Relaxed structures: BiInSb2Te6

A uniaxial stress strained BiInSb2Te6 along [010]. Positive strain is tensile. Indices refer to the conventional cell of the ordered crystal (Cm). The atoms and the rest of the lattice relaxed, so that the only stress is the imposed one.

BiInSb2Te6 (Cm), -1% uniaxial strain along [010], relaxed in PBE+D3(BJ) (VASP):
{"group": "Cm", "cell": {"a": 20.147, "b": 4.267, "c": 7.407, "beta": 97.14}, "sites": [["Bi", "2a", 0.0973, 0, 0.7], ["In", "2a", 0.4022, 0, 0.801], ["Sb", "2a", 0.0999, 0.5, 0.1983], ["Sb", "2a", 0.3982, 0.5, 0.3015], ["Te", "2a", 0.1854, 0, 0.3876], ["Te", "2a", 0.1874, 0.5, 0.9028], ["Te", "2a", 0.3166, 0, 0.1028], ["Te", "2a", 0.3196, 0.5, 0.6107], ["Te", "2a", 0.4965, 0.5, 0.9961], ["Te", "2a", 0.4968, 0, 0.4993]]}

BiInSb2Te6 (Cm), +1% uniaxial strain along [010], relaxed in PBE+D3(BJ) (VASP):
{"group": "Cm", "cell": {"a": 20.029, "b": 4.353, "c": 7.361, "beta": 97.89}, "sites": [["Bi", "2a", 0.4024, 0.5, 0.2998], ["In", "2a", 0.0983, 0.5, 0.1999], ["Sb", "2a", 0.1018, 0, 0.6989], ["Sb", "2a", 0.4, 0, 0.8017], ["Te", "2a", 0.0032, 0.5, 0.5001], ["Te", "2a", 0.0033, 0, 0.0031], ["Te", "2a", 0.1806, 0, 0.3902], ["Te", "2a", 0.1833, 0.5, 0.897], ["Te", "2a", 0.3125, 0, 0.0971], ["Te", "2a", 0.3147, 0.5, 0.6123]]}

BiInSb2Te6 (Cm), +2% uniaxial strain along [010], relaxed in PBE+D3(BJ) (VASP):
{"group": "Cm", "cell": {"a": 19.967, "b": 4.396, "c": 7.337, "beta": 98.28}, "sites": [["Bi", "2a", 0.4023, 0.5, 0.2996], ["In", "2a", 0.0985, 0.5, 0.2005], ["Sb", "2a", 0.1017, 0, 0.6992], ["Sb", "2a", 0.4, 0, 0.8014], ["Te", "2a", 0.0031, 0, 0.0027], ["Te", "2a", 0.0033, 0.5, 0.4998], ["Te", "2a", 0.1809, 0, 0.3908], ["Te", "2a", 0.1832, 0.5, 0.8971], ["Te", "2a", 0.3124, 0, 0.0969], ["Te", "2a", 0.3146, 0.5, 0.6121]]}

BiInSb2Te6 (Cm), +2% uniaxial strain along [010], other dimensions held, relaxed in PBE+D3(BJ) (VASP):
{"group": "Cm", "cell": {"a": 20.091, "b": 4.396, "c": 7.384, "beta": 97.51}, "sites": [["Bi", "2a", 0.4027, 0.5, 0.3009], ["In", "2a", 0.0982, 0.5, 0.1998], ["Sb", "2a", 0.1012, 0, 0.6975], ["Sb", "2a", 0.4005, 0, 0.8035], ["Te", "2a", 0.0029, 0, 0.0024], ["Te", "2a", 0.0033, 0.5, 0.4981], ["Te", "2a", 0.1799, 0, 0.3877], ["Te", "2a", 0.1818, 0.5, 0.8944], ["Te", "2a", 0.3135, 0, 0.0997], ["Te", "2a", 0.3159, 0.5, 0.616]]}
